Relaxed structures: Zr2ZnIn

Films of Zr2ZnIn with (110) faces were cut to different thicknesses. Each has the bulk's composition, and bare surfaces. Indices refer to the conventional cell of the ordered crystal (Pmmm). On the tetragonal axes of the simpler crystal in which Zn and In aren't told apart, (110) is of the type {101}. The in-plane lattice was held at the bulk's, and all atoms relaxed.

Zr2ZnIn (Pmmm), relaxed in PBEsol (GPAW):
{"group": "Pmmm", "cell": {"a": 3.109, "b": 4.097, "c": 6.106}, "sites": [["In", "1h", 0.5, 0.5, 0.5], ["Zn", "1f", 0.5, 0.5, 0], ["Zr", "2q", 0, 0, 0.239]]}

Zr2ZnIn (Pmmm), relaxed in WC (SIESTA):
{"group": "Pmmm", "cell": {"a": 3.086, "b": 4.128, "c": 6.187}, "sites": [["In", "1h", 0.5, 0.5, 0.5], ["Zn", "1f", 0.5, 0.5, 0], ["Zr", "2q", 0, 0, 0.2377]]}

The (110) surface of Zr2ZnIn (Pmmm), 5.0 Å film, relaxed in r2SCAN (VASP):
8
Lattice="6.2166 0 0 0 5.1951 0 0 0 15.4775" pbc="T T F"
In 3.108 1.063 5.927
Zn 0 1.064 6.468
Zr 1.656 3.661 6.721
Zr 4.56 3.661 6.721
Zr 1.656 1.062 8.756
Zr 4.56 1.062 8.756
Zn 0 3.66 9.009
In 3.108 3.66 9.55

The (110) surface of Zr2ZnIn (Pmmm), 5.0 Å film, relaxed in PBEsol (GPAW):
8
Lattice="6.1062 0 0 0 5.1431 0 0 0 15.4775" pbc="T T F"
In 3.053 1.05 5.942
Zn 0 1.052 6.425
Zr 1.606 3.622 6.755
Zr 4.5 3.622 6.755
Zr 1.606 1.054 8.722
Zr 4.5 1.054 8.722
Zn 0 3.624 9.053
In 3.053 3.626 9.535

The (110) surface of Zr2ZnIn (Pmmm), 5.0 Å film, relaxed in WC (SIESTA):
8
Lattice="6.189 0 0 0 5.1536 0 0 0 15.4775" pbc="T T F"
In 3.095 1.054 5.92
Zn 0 1.05 6.33
Zr 1.596 3.63 6.82
Zr 4.593 3.63 6.82
Zr 1.596 1.055 8.657
Zr 4.593 1.055 8.657
Zn 0 3.635 9.147
In 3.095 3.632 9.557

The (110) surface of Zr2ZnIn (Pmmm), 7.4 Å film, relaxed in r2SCAN (VASP):
12
Lattice="6.2166 0 0 0 5.1951 0 0 0 17.9549" pbc="T T F"
In 3.108 0.647 6.241
Zr 1.522 3.268 6.546
Zr 4.694 3.268 6.546
Zn 0 0.61 6.61
Zr 1.509 1.417 8.977
Zr 4.707 1.417 8.977
Zn 0 4.015 8.977
In 3.108 4.015 8.977
Zn 0 2.224 11.345
Zr 1.522 4.762 11.409
Zr 4.694 4.762 11.409
In 3.108 2.187 11.714

The (110) surface of Zr2ZnIn (Pmmm), 7.4 Å film, relaxed in PBEsol (GPAW):
12
Lattice="6.1062 0 0 0 5.1431 0 0 0 17.9549" pbc="T T F"
In 3.053 0.634 6.28
Zn 0 0.605 6.617
Zr 1.485 3.227 6.573
Zr 4.621 3.227 6.573
Zr 1.48 1.403 8.977
Zr 4.626 1.403 8.977
Zn 0 3.974 8.977
In 3.053 3.974 8.977
Zn 0 2.201 11.338
Zr 1.485 4.722 11.382
Zr 4.621 4.722 11.382
In 3.053 2.171 11.675

The (110) surface of Zr2ZnIn (Pmmm), 7.4 Å film, relaxed in WC (SIESTA):
12
Lattice="6.189 0 0 0 5.1536 0 0 0 17.9549" pbc="T T F"
In 3.095 0.594 6.26
Zr 1.497 3.187 6.585
Zr 4.692 3.187 6.585
Zn 0 0.548 6.652
Zr 1.5 1.406 8.977
Zr 4.689 1.406 8.977
Zn 0 3.983 8.977
In 3.095 3.983 8.977
Zn 0 2.264 11.303
Zr 1.497 4.778 11.37
Zr 4.692 4.778 11.37
In 3.095 2.217 11.695

The (110) surface of Zr2ZnIn (Pmmm), 9.9 Å film, relaxed in r2SCAN (VASP):
16
Lattice="6.2166 0 0 0 5.1951 0 0 0 20.4324" pbc="T T F"
In 3.108 0.627 6.249
Zr 1.501 3.246 6.545
Zr 4.716 3.246 6.545
Zn 0 0.589 6.583
Zr 1.496 1.395 8.977
Zr 4.721 1.395 8.977
Zn 0 3.984 8.98
In 3.108 4.003 8.959
In 3.108 2.138 11.473
Zn 0 2.156 11.453
Zr 1.496 4.746 11.455
Zr 4.721 4.746 11.455
Zn 0 0.356 13.849
Zr 1.501 2.894 13.887
Zr 4.716 2.894 13.887
In 3.108 0.318 14.183

The (110) surface of Zr2ZnIn (Pmmm), 9.9 Å film, relaxed in PBEsol (GPAW):
16
Lattice="6.1062 0 0 0 5.1431 0 0 0 20.4324" pbc="T T F"
In 3.053 0.613 6.286
Zn 0 0.585 6.607
Zr 1.472 3.202 6.583
Zr 4.635 3.202 6.583
Zr 1.47 1.378 8.987
Zr 4.636 1.378 8.987
Zn 0 3.941 8.994
In 3.053 3.959 8.973
Zn 0 2.138 11.438
Zr 1.47 4.701 11.445
Zr 4.636 4.701 11.445
In 3.053 2.12 11.46
Zn 0 0.351 13.826
Zr 1.472 2.877 13.849
Zr 4.635 2.877 13.849
In 3.053 0.322 14.147

The (110) surface of Zr2ZnIn (Pmmm), 9.9 Å film, relaxed in WC (SIESTA):
16
Lattice="6.189 0 0 0 5.1536 0 0 0 20.4324" pbc="T T F"
In 3.095 0.553 6.259
Zn 0 0.507 6.65
Zr 1.486 3.147 6.602
Zr 4.703 3.147 6.602
Zr 1.487 1.353 8.99
Zr 4.702 1.353 8.99
Zn 0 3.921 9.011
In 3.095 3.948 8.972
Zn 0 2.17 11.421
Zr 1.487 4.738 11.443
Zr 4.702 4.738 11.443
In 3.095 2.143 11.461
Zn 0 0.43 13.783
Zr 1.486 2.944 13.831
Zr 4.703 2.944 13.831
In 3.095 0.385 14.174
